Computed properties of As3PS6 (P21)

This crystal was derived from As2S3 (P21/c) by replacing 25% of the As by P in an ordered pattern.

Method
Our DFT code relaxed the cell in r2SCAN+D3(BJ), with our DFT code's soft PAW datasets, plane waves to 500 eV, Gaussian smearing of 0.02 eV. That geometry also served for the hybrid HSE06+D3(BJ) (VASP). A copy was also relaxed with rVV10 (our DFT code).

Computing times, on virtual CPUs of a shared Intel Xeon server
Method | k-points | One run
r2SCAN+D3(BJ) (our DFT code) | 5×2×2 | 2.9 min on 2 CPUs
rVV10 (our DFT code) | 5×2×2 | 2.5 min on 1 CPU
r2SCAN+D3(BJ)-ATM (our DFT code) | 5×2×2 | 2.9 min on 1 CPU
HSE06+D3(BJ) (VASP) | 3×1×1 | not given
HISS+SOC (our DFT code) | 3×1×1 | 4.4 min on 4 CPUs
One run is the wall time to compute the 20-atom cell from scratch, at fixed geometry with those k-points, plus any analysis of its bands, orbitals and charges, which differs between methods.

The formation energy's elemental references include orthorhombic P and the S8 molecule.

Structure
The crystal is monoclinic (P21). Its primitive cell in extended XYZ format, in Å:
20
Lattice="4.3183 0 -0.0229 0 9.6086 0 -4.2474 0 11.2943" pbc="T T T"
S -2.445 1.974 7.012
S 2.529 7.575 4.323
S 0.392 6.778 9.907
S -0.334 2.77 1.301
S -1.957 5.857 7.322
S 2.07 3.783 3.85
S -0.096 1.053 9.596
S 0.125 8.587 1.774
S -0.082 1.166 4.481
S 0.081 8.407 6.734
S 2.276 5.97 1.143
S -2.134 3.603 10.185
As -2.7 7.784 8.298
As 2.702 1.802 2.922
As 0.647 2.979 8.621
As -0.507 6.607 2.702
As 0.587 3.093 5.438
As 1.607 7.898 0.186
P -0.612 6.603 5.852
P -1.441 1.799 11.066

Stability
At 0 K, r2SCAN+D3(BJ) finds no imaginary vibration at the zone centre.

Properties
Method | Band gap (eV) | Formation energy (eV/atom) | Volume per atom (Å³) | Bulk modulus (GPa)
r2SCAN+D3(BJ) | 2.27 | −0.245 | 23.39 | n/a
HSE06+D3(BJ) | 2.94 | n/a | n/a | n/a
rVV10 | 1.80 | −0.254 | 23.75 | 22

In r2SCAN+D3(BJ) the gap is indirect; the valence edge is mainly S p; the conduction edge is mainly As p and S p.